Relaxed structures: VNbMo2O10

One point defect at a time was put into VNbMo2O10: O vacancy (next to 1 Mo and 1 V); Mo vacancy; C interstitial. The perfect cell has 28 atoms. Its lattice was held, and the atoms relaxed.

VNbMo2O10 (P4mm), spin-polarized, relaxed in r2SCAN:
{"group": "P4mm", "cell": {"a": 6.857, "c": 4.068}, "sites": [["Mo", "2c", 0, 0.5, 0.5109], ["Nb", "1b", 0.5, 0.5, 0.1822], ["O", "1a", 0, 0, 0.227], ["O", "1b", 0.5, 0.5, 0.7407], ["O", "4e", 0, 0.283, 0.7454], ["O", "4f", 0.2118, 0.5, 0.2542], ["V", "1a", 0, 0, 0.8302]]}

VNbMo2O10 (P4mm), spin-polarized, relaxed in PBEsol:
{"group": "P4mm", "cell": {"a": 6.839, "c": 4.035}, "sites": [["Mo", "2c", 0, 0.5, 0.5135], ["Nb", "1b", 0.5, 0.5, 0.1851], ["O", "1a", 0, 0, 0.2282], ["O", "1b", 0.5, 0.5, 0.7362], ["O", "4e", 0, 0.28, 0.7458], ["O", "4f", 0.212, 0.5, 0.2532], ["V", "1a", 0, 0, 0.8274]]}

A neutral O vacancy (next to 1 Mo and 1 V) in VNbMo2O10 (P4mm), 28-atom cell, spin-polarized, relaxed in r2SCAN:
27
Lattice="6.857 0 4.0683 0 6.857 4.0683 -6.857 0 4.0683" pbc="T T T"
O 0.283 0 1.081
Mo -0.08 3.467 2.199
O -2.083 0 2.567
V -0.103 0 2.782
Mo 3.323 0 2.971
O 5.138 0 3.135
O -0.159 1.961 3.105
O 0.021 4.875 3.228
O 1.619 0 3.649
O 3.448 1.596 4.647
Nb -3.53 3.173 4.948
Nb 3.327 3.684 4.948
O 1.349 3.371 5.211
O -1.538 3.259 5.254
Mo 3.322 0 5.629
O -3.648 1.463 5.724
O 3.209 5.394 5.724
Mo -0.08 3.39 6.267
O 1.797 0 6.569
O 3.326 2.919 7.249
O -3.531 3.938 7.249
O -0.159 4.896 7.173
O 0.021 1.982 7.296
V 0.119 0 7.503
O 3.448 5.261 8.716
O 1.349 3.486 9.279
O -1.538 3.598 9.322

A neutral O vacancy (next to 1 Mo and 1 V) in VNbMo2O10 (P4mm), 28-atom cell, spin-polarized, relaxed in PBEsol (doubtful):
27
Lattice="6.8391 0 4.0347 0 6.8391 4.0347 -6.8391 0 4.0347" pbc="T T T"
O 0.226 0 1.072
Mo -0.076 3.439 2.201
O -2.055 0 2.616
V -0.151 0 2.757
Mo 3.349 0 3.021
O 5.213 0 3.09
O -0.207 1.916 3.107
O 0.045 4.897 3.185
O 1.525 0 3.372
O 3.408 1.559 4.587
Nb -3.506 3.151 4.933
Nb 3.333 3.688 4.933
O -1.524 3.273 5.21
O 1.357 3.433 5.183
Mo 3.313 0 5.633
O -3.563 1.445 5.718
O 3.276 5.394 5.718
Mo -0.076 3.401 6.235
O 1.704 0 6.445
O -0.207 4.923 7.142
O 0.045 1.942 7.22
O 3.329 2.906 7.181
O -3.51 3.933 7.181
V 0.111 0 7.415
O 3.408 5.28 8.622
O 1.357 3.406 9.217
O -1.524 3.566 9.244

A neutral Mo vacancy in VNbMo2O10 (P4mm), 28-atom cell, spin-polarized, relaxed in r2SCAN:
{"group": "Fmm2", "cell": {"a": 13.714, "b": 13.714, "c": 8.137}, "sites": [["Mo", "4a", 0, 0, 0.4956], ["Mo", "8b", 0.25, 0.25, 0.4907], ["Nb", "8d", 0.2377, 0, 0.1533], ["O", "8c", 0, 0.1097, 0.3795], ["O", "8c", 0, 0.132, 0.8885], ["O", "8c", 0, 0.24, 0.6347], ["O", "8d", 0.1037, 0, 0.6216], ["O", "8d", 0.1106, 0, 0.1356], ["O", "8d", 0.2486, 0, 0.3816], ["O", "16e", 0.1435, 0.2445, 0.3712], ["O", "16e", 0.2498, 0.1471, 0.6203], ["V", "8c", 0, 0.2458, 0.8369]]}

A neutral Mo vacancy in VNbMo2O10 (P4mm), 28-atom cell, spin-polarized, relaxed in PBEsol:
{"group": "Fmm2", "cell": {"a": 13.678, "b": 13.678, "c": 8.069}, "sites": [["Mo", "4a", 0, 0, 0.4962], ["Mo", "8b", 0.25, 0.25, 0.4905], ["Nb", "8d", 0.2368, 0, 0.1536], ["O", "8c", 0, 0.1103, 0.3799], ["O", "8c", 0, 0.1309, 0.8848], ["O", "8c", 0, 0.2418, 0.6309], ["O", "8d", 0.104, 0, 0.6235], ["O", "8d", 0.1094, 0, 0.1386], ["O", "8d", 0.2493, 0, 0.3845], ["O", "16e", 0.143, 0.2448, 0.3702], ["O", "16e", 0.2498, 0.1469, 0.1213], ["V", "8c", 0, 0.2456, 0.8359]]}

A neutral C interstitial in VNbMo2O10 (P4mm), 28-atom cell, spin-polarized, relaxed in r2SCAN:
29
Lattice="6.857 0 4.0683 0 6.857 4.0683 -6.857 0 4.0683" pbc="T T T"
O 0.088 1.919 2.972
O 0.042 4.89 2.968
O 4.993 0.012 3.137
Nb -3.317 3.317 4.734
O -0.028 0.028 4.968
Nb 3.507 3.35 5.047
O 0.114 6.743 5.033
O -3.355 1.33 5.08
O 3.459 1.329 5.059
O -1.33 3.355 5.08
O 1.522 3.295 5.354
O 3.562 5.335 5.354
Mo -6.74 3.403 6.087
Mo -3.403 6.74 6.087
Mo 0.011 3.358 6.265
Mo 3.499 6.846 6.265
O 3.759 3.098 7.007
C -3.267 3.267 6.999
O -4.89 6.815 7.036
O -1.919 6.769 7.04
O -0.012 1.864 7.206
O 0.007 4.888 7.153
O 1.969 6.85 7.153
O -4.121 4.121 7.333
V 0.019 6.838 7.432
O 1.573 3.343 9.052
O -1.329 3.398 9.127
O 3.514 5.284 9.052
V 0.06 6.797 11.561

A neutral C interstitial in VNbMo2O10 (P4mm), 28-atom cell, spin-polarized, relaxed in PBEsol (doubtful):
29
Lattice="6.8391 0 4.0347 0 6.8391 4.0347 -6.8391 0 4.0347" pbc="T T T"
O 0.072 1.9 2.93
O 0.043 4.887 2.928
Nb -3.294 3.294 4.693
O -0.045 0.045 4.937
O 3.442 1.334 4.975
Nb 3.494 3.345 5.013
O 0.13 6.71 4.99
O -3.34 1.326 5.065
O -1.326 3.34 5.065
O 1.525 3.295 5.337
O 3.544 5.315 5.337
Mo -6.726 3.393 6.014
Mo -3.393 6.726 6.014
Mo 0.013 3.352 6.254
Mo 3.487 6.826 6.254
O 3.78 3.059 6.926
C -3.283 3.283 6.921
O -4.887 6.796 6.963
O -1.9 6.767 6.964
O 0.01 4.908 7.111
O 1.931 6.829 7.111
O 0.003 1.831 7.166
O 5.008 6.836 7.166
O -4.131 4.131 7.282
V 0.011 6.828 7.363
O 1.58 3.328 8.962
O -1.334 3.397 9.01
O 3.511 5.259 8.962
V 0.069 6.771 11.45
